Tetragonal Ti3HfCu2 from first principles

This crystal was modelled from Sc3HfCu2 (P4/mmm) by replacing Sc by Ti.

How was it computed?
We optimised the atoms and lattice with plane-wave r2SCAN, keeping the symmetry. For comparison we relaxed it with the hybrid HSE06.

Computing times, on virtual CPUs of a shared AMD EPYC server
Method | k-points | One run
r2SCAN | 13×13×4 | 1.8 min on 1 CPU
r2SCAN (second run) | 13×13×4 | 72 s on 1 CPU
HSE06 | 11×11×3 | 52 s on 8 CPUs
PBEsol+DMFT (w2dynamics) | 16×16×4 | not given
One run is the wall time to compute the 6-atom cell from scratch, at fixed geometry with those k-points, plus any analysis of its bands, orbitals and charges, which differs between methods. DMFT's k-points and times are for primitive cells, which can have fewer atoms, and one run covers its bands and all the iterations of its loop.

r2SCAN tends to overstate a metal's moments. The plasma energy is the unscreened one, from the bands' slopes on the Fermi surface, which was sampled on a fine grid of its own, and not on the k-mesh. It is not the plasmon's energy, which is shifted by transitions between bands. Among metals that have been measured, Drude fits to optical data mostly come within 10% of such values for simple and noble metals. They are up to about 40% lower for transition metals and their compounds, and lower still for strongly correlated ones. The mean over directions is a root mean square, and can be far from the value in any one direction: here the values in the basal plane and along c differ by a factor of up to 1.5. Spin-orbit coupling can matter with Hf: in tests on metals with 5d elements, it lowered the plasma energy by 5% typically and 17% at most. HSE06 tends to make a metal's bands too wide and its moments too large, so a GGA is often nearer to measurement. Bulk Ti3HfCu2 was computed with parallel spins. At its relaxed geometry under PBEsol, one antiparallel start ends within 15 meV per magnetic atom, so the true order is left open. That test may not hold for r2SCAN, which finds much larger moments.

Where are the atoms?
The crystal is tetragonal (P4/mmm). Its primitive cell in extended XYZ format, in Å:
6
Lattice="3.0565 0 0 0 3.0565 0 0 0 10.3558" pbc="T T T"
Ti 0 0 0
Ti 0 0 3.11
Ti 0 0 7.246
Cu 1.528 1.528 1.606
Cu 1.528 1.528 8.75
Hf 1.528 1.528 5.178

What does the calculation predict?
Method | Formation energy (eV/atom) | Spin moment per atom (μB) | Volume per atom (Å³) | Drude plasma energy (mean over directions), in eV
r2SCAN | −0.045 | 0.23 | 16.12 | 3.43
HSE06 | −0.009 | 0.28 | 16.38 | n/a

It has no band gap in r2SCAN, and the states at the Fermi level are mainly Ti d. It has none in HSE06 either. Dynamical mean-field theory (PBEsol+DMFT in w2dynamics; U = 3.7 eV and J = 0.57 eV on Ti d) describes the paramagnet at 600 K. Such results depend on U and J. The paramagnet is a metal whose quasiparticles are damped, so its mass enhancement is rough. It has a mass enhancement of 1.4 and no large unscreened d moment.

What is known of its stability?
At 0 K, PBEsol in a DFT program finds no imaginary vibration at the zone centre.